Computed properties of Ti3TaAl8 (Cm)

The starting structure is that of TiAl2 (Cmmm), with 1/4 of the Ti replaced by Ta in one ordered arrangement.

Method
We optimised the atoms and lattice with plane-wave PBEsol in VASP, keeping the symmetry. We then ran r2SCAN (VASP) on the result. For comparison we relaxed it with the machine-learned potential PET-OMAD-S.

Computing times, on virtual CPUs of a shared server
Method | k-points | One run
PBEsol (VASP) | 6×6×5 | 4.2 min on 2 CPUs
r2SCAN (VASP) | 6×6×5 | 3.6 min on 8 CPUs
PET-OMAD-S | n/a | under 1 s on 1 CPU
One run is the wall time to compute the 12-atom cell from scratch, at fixed geometry with those k-points, plus any analysis of its bands, orbitals and charges, which differs between methods.

The density of states is a broadened average over interpolated bands, and can be 20% or more from the value at the Fermi level itself. The k-mesh alone can make changes of about 3% in the density of states, so its trend here is hardly resolved.

Structure
The crystal is monoclinic (Cm). Its primitive cell in POSCAR format:
Ti3TaAl8
1.0
3.8968 -3.9722 0.0004
3.8968 3.9722 0.0004
-1.9477 0 6.0543
Al Ti Ta
8 3 1
Direct
0.2494 0.2494 0.0008
0.2498 0.7512 0.0018
0.413 0.913 0.6522
0.5879 0.0845 0.3448
0.7512 0.7512 0.0017
0.7512 0.2498 0.0018
0.913 0.413 0.6522
0.0845 0.5879 0.3448
0.0792 0.0792 0.3115
0.5769 0.5769 0.3115
0.922 0.922 0.6887
0.422 0.422 0.6883

Properties
Formation energy (eV/atom): PBEsol gives −0.395, PET-OMAD-S gives −0.395
Volume per atom (Å³): PBEsol gives 15.62, PET-OMAD-S gives 15.59
Bulk modulus (GPa): PET-OMAD-S gives 111
Density of states within 0.4 eV of E_F (states/eV per atom): PBEsol gives 0.44, r2SCAN gives 0.39

It has no band gap in PBEsol, and the states at the Fermi level are mainly Ti d.

Stability
At 0 K, PET-OMAD-S finds no imaginary vibration at the zone centre.